Relaxed structures: LiAuS

In LiAuS, every S atom was replaced by O or Te. Each began in the structure of LiAuS, and the atoms and the lattice relaxed within its symmetry.

LiAuS (Fddd), relaxed in PBE+D3(BJ) (VASP):
{"group": "Fddd", "origin": 2, "cell": {"a": 8.812, "b": 8.859, "c": 11.105}, "sites": [["Au", "16d", 0, 0, 0.5], ["Li", "16g", 0.125, 0.125, 0.2763], ["S", "16e", 0.0807, 0.375, 0.375]]}

LiAuO (Fddd), unstable to distortion according to a learned potential, relaxed in PBE+D3(BJ) (VASP):
{"group": "Fddd", "origin": 2, "cell": {"a": 7.599, "b": 8.237, "c": 9.662}, "sites": [["Au", "16d", 0, 0, 0.5], ["Li", "16g", 0.125, 0.125, 0.254], ["O", "16e", 0.0711, 0.375, 0.375]]}

LiAuO (Fddd), unstable to distortion according to a learned potential, relaxed in r2SCAN (our DFT code):
{"group": "Fddd", "origin": 2, "cell": {"a": 7.559, "b": 8.41, "c": 9.721}, "sites": [["Au", "16d", 0, 0, 0.5], ["Li", "16g", 0.125, 0.125, 0.2522], ["O", "16e", 0.075, 0.375, 0.375]]}

LiAuTe (Fddd), relaxed in PBE+D3(BJ) (VASP):
{"group": "Fddd", "origin": 2, "cell": {"a": 9.828, "b": 10.56, "c": 11.424}, "sites": [["Au", "16d", 0, 0, 0.5], ["Li", "16g", 0.125, 0.125, 0.303], ["Te", "16e", 0.0763, 0.375, 0.375]]}

LiAuTe (Fddd), relaxed in r2SCAN (our DFT code):
{"group": "Fddd", "origin": 2, "cell": {"a": 10.152, "b": 10.678, "c": 11.733}, "sites": [["Au", "16d", 0, 0, 0.5], ["Li", "16g", 0.125, 0.125, 0.2949], ["Te", "16e", 0.0866, 0.375, 0.375]]}
